Relaxed structures: CrN2

In CrN2, one Cr atom in 18 was replaced by V, Nb or W. All runs used one cell of 54 atoms, in which the atoms and the lattice relaxed.

CrN2 (P63/mmc), relaxed in r2SCAN (our DFT code):
{"group": "P6_3/mmc", "cell": {"a": 2.714, "c": 7.32}, "sites": [["Cr", "2d", "1/3", "2/3", 0.75], ["N", "4e", 0, 0, 0.0912]]}

CrN2 (P63/mmc), relaxed in GAM (VASP):
{"group": "P6_3/mmc", "cell": {"a": 2.748, "c": 7.379}, "sites": [["Cr", "2d", "1/3", "2/3", 0.75], ["N", "4e", 0, 0, 0.0886]]}

V substituting for Cr in CrN2 (P63/mmc), 1 in 18, relaxed in r2SCAN (our DFT code):
{"group": "R3m", "cell": {"a": 8.155, "c": 21.989}, "sites": [["Cr", "3a", 0, 0, 0.3611], ["Cr", "3a", 0, 0, 0.6944], ["Cr", "9b", 0.111, 0.2219, 0.8614], ["Cr", "9b", 0.111, 0.222, 0.5275], ["Cr", "9b", 0.1111, 0.2222, 0.1945], ["Cr", "18c", 0.0015, 0.3338, 0.3611], ["N", "9b", 0.2213, 0.4426, 0.5806], ["N", "9b", 0.2213, 0.4427, 0.6411], ["N", "9b", 0.2213, 0.4427, 0.7479], ["N", "9b", 0.2214, 0.4429, 0.8084], ["N", "9b", 0.2219, 0.1109, 0.5806], ["N", "9b", 0.2219, 0.1109, 0.8082], ["N", "9b", 0.2221, 0.111, 0.7476], ["N", "9b", 0.2221, 0.1111, 0.6412], ["N", "9b", 0.2221, 0.4443, 0.1413], ["N", "9b", 0.2222, 0.4443, 0.0807], ["N", "9b", 0.2222, 0.1111, 0.3082], ["N", "9b", 0.2222, 0.4444, 0.9142], ["V", "3a", 0, 0, 0.0278]]}

V substituting for Cr in CrN2 (P63/mmc), 1 in 18, relaxed in PBEsol (our DFT code):
{"group": "R3m", "cell": {"a": 8.086, "c": 21.998}, "sites": [["Cr", "3a", 0, 0, 0.3611], ["Cr", "3a", 0, 0, 0.6944], ["Cr", "9b", 0.111, 0.2219, 0.8614], ["Cr", "9b", 0.111, 0.222, 0.5275], ["Cr", "9b", 0.1111, 0.2222, 0.1945], ["Cr", "18c", 0.0015, 0.3339, 0.3611], ["N", "9b", 0.2212, 0.4425, 0.5806], ["N", "9b", 0.2213, 0.4425, 0.6411], ["N", "9b", 0.2213, 0.4426, 0.7479], ["N", "9b", 0.2214, 0.4427, 0.8084], ["N", "9b", 0.2218, 0.1109, 0.8082], ["N", "9b", 0.2218, 0.1109, 0.5806], ["N", "9b", 0.222, 0.111, 0.7477], ["N", "9b", 0.2221, 0.111, 0.6411], ["N", "9b", 0.2221, 0.4442, 0.1412], ["N", "9b", 0.2221, 0.4443, 0.0807], ["N", "9b", 0.2222, 0.4444, 0.9143], ["N", "9b", 0.2222, 0.1111, 0.3081], ["V", "3a", 0, 0, 0.0278]]}

V substituting for Cr in CrN2 (P63/mmc), 1 in 18, relaxed in GAM (VASP):
{"group": "R3m", "cell": {"a": 8.255, "c": 22.171}, "sites": [["Cr", "3a", 0, 0, 0.3056], ["Cr", "3a", 0, 0, 0.6389], ["Cr", "9b", 0.2219, 0.111, 0.1387], ["Cr", "9b", 0.222, 0.111, 0.4725], ["Cr", "9b", 0.2221, 0.1111, 0.8055], ["Cr", "18c", 0.0005, 0.3347, 0.9722], ["N", "9b", 0.1092, 0.5546, 0.7519], ["N", "9b", 0.1094, 0.5547, 0.5258], ["N", "9b", 0.11, 0.555, 0.5846], ["N", "9b", 0.11, 0.555, 0.6931], ["N", "9b", 0.1109, 0.5555, 0.1929], ["N", "9b", 0.1109, 0.2219, 0.1927], ["N", "9b", 0.111, 0.2219, 0.4185], ["N", "9b", 0.111, 0.5555, 0.2517], ["N", "9b", 0.1111, 0.2221, 0.2515], ["N", "9b", 0.1111, 0.2221, 0.6927], ["N", "9b", 0.1111, 0.2222, 0.3597], ["N", "9b", 0.1111, 0.5555, 0.4182], ["V", "3a", 0, 0, 0.9722]]}

V substituting for Cr in CrN2 (P63/mmc), 1 in 18, relaxed in HSE06 (our DFT code):
{"group": "R3m", "cell": {"a": 8.073, "c": 21.816}, "sites": [["Cr", "3a", 0, 0, 0.0278], ["Cr", "3a", 0, 0, 0.3611], ["Cr", "9b", 0.111, 0.2219, 0.1942], ["Cr", "9b", 0.111, 0.222, 0.528], ["Cr", "9b", 0.1111, 0.2221, 0.8612], ["Cr", "18c", 0.0013, 0.3337, 0.0278], ["N", "9b", 0.2213, 0.4427, 0.2469], ["N", "9b", 0.2215, 0.443, 0.4754], ["N", "9b", 0.2215, 0.443, 0.3079], ["N", "9b", 0.2216, 0.4432, 0.4144], ["N", "9b", 0.2218, 0.1109, 0.247], ["N", "9b", 0.222, 0.111, 0.4751], ["N", "9b", 0.2221, 0.4441, 0.8082], ["N", "9b", 0.2221, 0.4443, 0.5807], ["N", "9b", 0.2222, 0.4443, 0.7471], ["N", "9b", 0.2222, 0.1111, 0.414], ["N", "9b", 0.2222, 0.1111, 0.3081], ["N", "9b", 0.2222, 0.1111, 0.9751], ["V", "3a", 0, 0, 0.6945]]}

Nb substituting for Cr in CrN2 (P63/mmc), 1 in 18, relaxed in r2SCAN (our DFT code):
{"group": "R3m", "cell": {"a": 8.204, "c": 22.057}, "sites": [["Cr", "3a", 0, 0, 0.3611], ["Cr", "3a", 0, 0, 0.6943], ["Cr", "9b", 0.1105, 0.221, 0.5269], ["Cr", "9b", 0.1108, 0.2215, 0.8618], ["Cr", "9b", 0.1108, 0.5554, 0.8614], ["Cr", "18c", 0.0052, 0.3349, 0.3611], ["N", "9b", 0.2162, 0.4325, 0.6401], ["N", "9b", 0.2164, 0.4328, 0.7492], ["N", "9b", 0.2193, 0.4386, 0.5797], ["N", "9b", 0.2196, 0.4392, 0.8096], ["N", "9b", 0.2214, 0.1107, 0.5803], ["N", "9b", 0.2215, 0.1107, 0.7478], ["N", "9b", 0.2215, 0.1108, 0.3083], ["N", "9b", 0.2216, 0.1108, 0.6408], ["N", "9b", 0.2217, 0.1108, 0.8083], ["N", "9b", 0.2219, 0.1109, 0.4138], ["N", "9b", 0.2221, 0.4441, 0.141], ["N", "9b", 0.2221, 0.4442, 0.9145], ["Nb", "3a", 0, 0, 0.0279]]}

Nb substituting for Cr in CrN2 (P63/mmc), 1 in 18, relaxed in PBEsol (our DFT code):
{"group": "R3m", "cell": {"a": 8.134, "c": 22.063}, "sites": [["Cr", "3a", 0, 0, 0.0278], ["Cr", "3a", 0, 0, 0.361], ["Cr", "9b", 0.1105, 0.221, 0.1935], ["Cr", "9b", 0.1107, 0.2214, 0.5285], ["Cr", "9b", 0.1108, 0.5554, 0.528], ["Cr", "18c", 0.0053, 0.3352, 0.0278], ["N", "9b", 0.216, 0.432, 0.3067], ["N", "9b", 0.2162, 0.4323, 0.4159], ["N", "9b", 0.2192, 0.4383, 0.2464], ["N", "9b", 0.2195, 0.439, 0.4762], ["N", "9b", 0.2213, 0.1106, 0.247], ["N", "9b", 0.2213, 0.1107, 0.4145], ["N", "9b", 0.2215, 0.1107, 0.4749], ["N", "9b", 0.2215, 0.1108, 0.3074], ["N", "9b", 0.2216, 0.1108, 0.975], ["N", "9b", 0.222, 0.444, 0.8076], ["N", "9b", 0.222, 0.111, 0.0805], ["N", "9b", 0.2221, 0.4443, 0.5812], ["Nb", "3a", 0, 0, 0.6946]]}

Nb substituting for Cr in CrN2 (P63/mmc), 1 in 18, relaxed in GAM (VASP):
{"group": "R3m", "cell": {"a": 8.301, "c": 22.239}, "sites": [["Cr", "3a", 0, 0, 0.3057], ["Cr", "3a", 0, 0, 0.6389], ["Cr", "9b", 0.2211, 0.1106, 0.473], ["Cr", "9b", 0.2215, 0.1108, 0.1383], ["Cr", "9b", 0.2221, 0.4442, 0.472], ["Cr", "18c", 0.0015, 0.3381, 0.9722], ["N", "9b", 0.1016, 0.5508, 0.694], ["N", "9b", 0.1018, 0.5509, 0.5834], ["N", "9b", 0.1052, 0.5526, 0.7528], ["N", "9b", 0.1058, 0.5529, 0.5247], ["N", "9b", 0.1108, 0.2215, 0.6926], ["N", "9b", 0.1108, 0.2215, 0.4187], ["N", "9b", 0.1108, 0.2217, 0.2513], ["N", "9b", 0.1109, 0.2217, 0.1926], ["N", "9b", 0.1109, 0.2218, 0.36], ["N", "9b", 0.1109, 0.5555, 0.1932], ["N", "9b", 0.1109, 0.2219, 0.5852], ["N", "9b", 0.111, 0.5555, 0.4179], ["Nb", "3a", 0, 0, 0.9721]]}

Nb substituting for Cr in CrN2 (P63/mmc), 1 in 18, relaxed in HSE06 (our DFT code):
{"group": "R3m", "cell": {"a": 8.124, "c": 21.882}, "sites": [["Cr", "3a", 0, 0, 0.3611], ["Cr", "3a", 0, 0, 0.6943], ["Cr", "9b", 0.1105, 0.221, 0.5269], ["Cr", "9b", 0.1108, 0.5554, 0.8615], ["Cr", "9b", 0.1108, 0.2216, 0.8617], ["Cr", "18c", 0.0051, 0.3349, 0.3611], ["N", "9b", 0.2162, 0.4325, 0.6401], ["N", "9b", 0.2165, 0.4329, 0.7491], ["N", "9b", 0.2193, 0.4386, 0.5794], ["N", "9b", 0.2197, 0.4394, 0.8099], ["N", "9b", 0.2212, 0.1106, 0.58], ["N", "9b", 0.2216, 0.1108, 0.7475], ["N", "9b", 0.2216, 0.1108, 0.3087], ["N", "9b", 0.2216, 0.1108, 0.6411], ["N", "9b", 0.2218, 0.1109, 0.8085], ["N", "9b", 0.222, 0.111, 0.4135], ["N", "9b", 0.222, 0.444, 0.1412], ["N", "9b", 0.222, 0.444, 0.9143], ["Nb", "3a", 0, 0, 0.0279]]}

W substituting for Cr in CrN2 (P63/mmc), 1 in 18, relaxed in r2SCAN (our DFT code):
{"group": "R3m", "cell": {"a": 8.184, "c": 22.039}, "sites": [["Cr", "3a", 0, 0, 0.3612], ["Cr", "3a", 0, 0, 0.6943], ["Cr", "9b", 0.1107, 0.2213, 0.5272], ["Cr", "9b", 0.1108, 0.5554, 0.8614], ["Cr", "9b", 0.1109, 0.2218, 0.8613], ["Cr", "18c", 0.003, 0.3339, 0.3611], ["N", "9b", 0.2185, 0.437, 0.6404], ["N", "9b", 0.2186, 0.4372, 0.7487], ["N", "9b", 0.2202, 0.4404, 0.5795], ["N", "9b", 0.2205, 0.441, 0.8096], ["N", "9b", 0.2212, 0.1106, 0.3084], ["N", "9b", 0.2214, 0.1107, 0.4139], ["N", "9b", 0.2217, 0.1108, 0.5805], ["N", "9b", 0.2219, 0.111, 0.7475], ["N", "9b", 0.222, 0.111, 0.6412], ["N", "9b", 0.2221, 0.1111, 0.8081], ["N", "9b", 0.2221, 0.4443, 0.1413], ["N", "9b", 0.2222, 0.4443, 0.9144], ["W", "3a", 0, 0, 0.0278]]}

W substituting for Cr in CrN2 (P63/mmc), 1 in 18, relaxed in PBEsol (our DFT code):
{"group": "R3m", "cell": {"a": 8.118, "c": 22.045}, "sites": [["Cr", "3a", 0, 0, 0.3057], ["Cr", "3a", 0, 0, 0.6388], ["Cr", "9b", 0.2212, 0.1106, 0.4728], ["Cr", "9b", 0.2217, 0.1109, 0.1386], ["Cr", "9b", 0.2221, 0.4442, 0.4719], ["Cr", "18c", 0.0008, 0.3366, 0.9722], ["N", "9b", 0.1029, 0.5515, 0.693], ["N", "9b", 0.1031, 0.5515, 0.5845], ["N", "9b", 0.1068, 0.5534, 0.7538], ["N", "9b", 0.1073, 0.5537, 0.5238], ["N", "9b", 0.1106, 0.2212, 0.6917], ["N", "9b", 0.1107, 0.2215, 0.5861], ["N", "9b", 0.1108, 0.2216, 0.4195], ["N", "9b", 0.1108, 0.5554, 0.1921], ["N", "9b", 0.1109, 0.2218, 0.2524], ["N", "9b", 0.1109, 0.2218, 0.3589], ["N", "9b", 0.111, 0.5555, 0.4189], ["N", "9b", 0.111, 0.222, 0.1919], ["W", "3a", 0, 0, 0.9721]]}

W substituting for Cr in CrN2 (P63/mmc), 1 in 18, relaxed in GAM (VASP):
{"group": "R3m", "cell": {"a": 8.28, "c": 22.208}, "sites": [["Cr", "3a", 0, 0, 0.0278], ["Cr", "3a", 0, 0, 0.361], ["Cr", "9b", 0.1107, 0.2214, 0.194], ["Cr", "9b", 0.1109, 0.2218, 0.5279], ["Cr", "9b", 0.111, 0.5555, 0.5281], ["Cr", "18c", 0.0024, 0.3337, 0.0278], ["N", "9b", 0.2195, 0.439, 0.3063], ["N", "9b", 0.2195, 0.4391, 0.416], ["N", "9b", 0.2203, 0.4406, 0.247], ["N", "9b", 0.2205, 0.4409, 0.4754], ["N", "9b", 0.2213, 0.1107, 0.9741], ["N", "9b", 0.2215, 0.1107, 0.0815], ["N", "9b", 0.2219, 0.1109, 0.2481], ["N", "9b", 0.2221, 0.1111, 0.415], ["N", "9b", 0.2221, 0.4443, 0.8071], ["N", "9b", 0.2221, 0.1111, 0.4739], ["N", "9b", 0.2222, 0.1111, 0.307], ["N", "9b", 0.2222, 0.4443, 0.5819], ["W", "3a", 0, 0, 0.6945]]}

W substituting for Cr in CrN2 (P63/mmc), 1 in 18, relaxed in HSE06 (our DFT code):
{"group": "R3m", "cell": {"a": 8.104, "c": 21.87}, "sites": [["Cr", "3a", 0, 0, 0.3612], ["Cr", "3a", 0, 0, 0.6943], ["Cr", "9b", 0.1106, 0.2212, 0.5272], ["Cr", "9b", 0.1108, 0.5554, 0.8615], ["Cr", "9b", 0.1109, 0.2219, 0.8613], ["Cr", "18c", 0.0033, 0.3339, 0.3611], ["N", "9b", 0.2183, 0.4366, 0.6405], ["N", "9b", 0.2184, 0.4368, 0.7486], ["N", "9b", 0.2202, 0.4404, 0.5792], ["N", "9b", 0.2205, 0.441, 0.8099], ["N", "9b", 0.2212, 0.1106, 0.3087], ["N", "9b", 0.2214, 0.1107, 0.4136], ["N", "9b", 0.2216, 0.1108, 0.5802], ["N", "9b", 0.222, 0.111, 0.6414], ["N", "9b", 0.222, 0.111, 0.7472], ["N", "9b", 0.2221, 0.4442, 0.9142], ["N", "9b", 0.2221, 0.4442, 0.1415], ["N", "9b", 0.2222, 0.1111, 0.8084], ["W", "3a", 0, 0, 0.0278]]}
